Relaxed structures: Cd3Zn2O5

A uniaxial stress strained Cd3Zn2O5 along [0001]. Positive strain is tensile. Indices refer to the conventional cell of the ordered crystal (R-3m). The atoms and the rest of the lattice relaxed, so that the only stress is the imposed one.

Cd3Zn2O5 (R-3m), -1% uniaxial strain along [0001], relaxed in PBE:
{"group": "R-3m", "cell": {"a": 3.247, "c": 39.722}, "sites": [["Cd", "3a", 0, 0, 0], ["Cd", "6c", 0, 0, 0.2023], ["O", "3b", 0, 0, 0.5], ["O", "6c", 0, 0, 0.0946], ["O", "6c", 0, 0, 0.297], ["Zn", "6c", 0, 0, 0.3988]]}

Cd3Zn2O5 (R-3m), +1% uniaxial strain along [0001], relaxed in PBE:
{"group": "R-3m", "cell": {"a": 3.226, "c": 40.524}, "sites": [["Cd", "3a", 0, 0, 0], ["Cd", "6c", 0, 0, 0.2023], ["O", "3b", 0, 0, 0.5], ["O", "6c", 0, 0, 0.0947], ["O", "6c", 0, 0, 0.297], ["Zn", "6c", 0, 0, 0.3988]]}

Cd3Zn2O5 (R-3m), +2% uniaxial strain along [0001], relaxed in PBE:
{"group": "R-3m", "cell": {"a": 3.216, "c": 40.925}, "sites": [["Cd", "3a", 0, 0, 0], ["Cd", "6c", 0, 0, 0.2023], ["O", "3b", 0, 0, 0.5], ["O", "6c", 0, 0, 0.0947], ["O", "6c", 0, 0, 0.297], ["Zn", "6c", 0, 0, 0.3989]]}

Cd3Zn2O5 (R-3m), +2% uniaxial strain along [0001], other dimensions held, relaxed in PBE:
{"group": "R-3m", "cell": {"a": 3.236, "c": 40.925}, "sites": [["Cd", "3a", 0, 0, 0], ["Cd", "6c", 0, 0, 0.2023], ["O", "3b", 0, 0, 0.5], ["O", "6c", 0, 0, 0.0947], ["O", "6c", 0, 0, 0.2971], ["Zn", "6c", 0, 0, 0.3989]]}
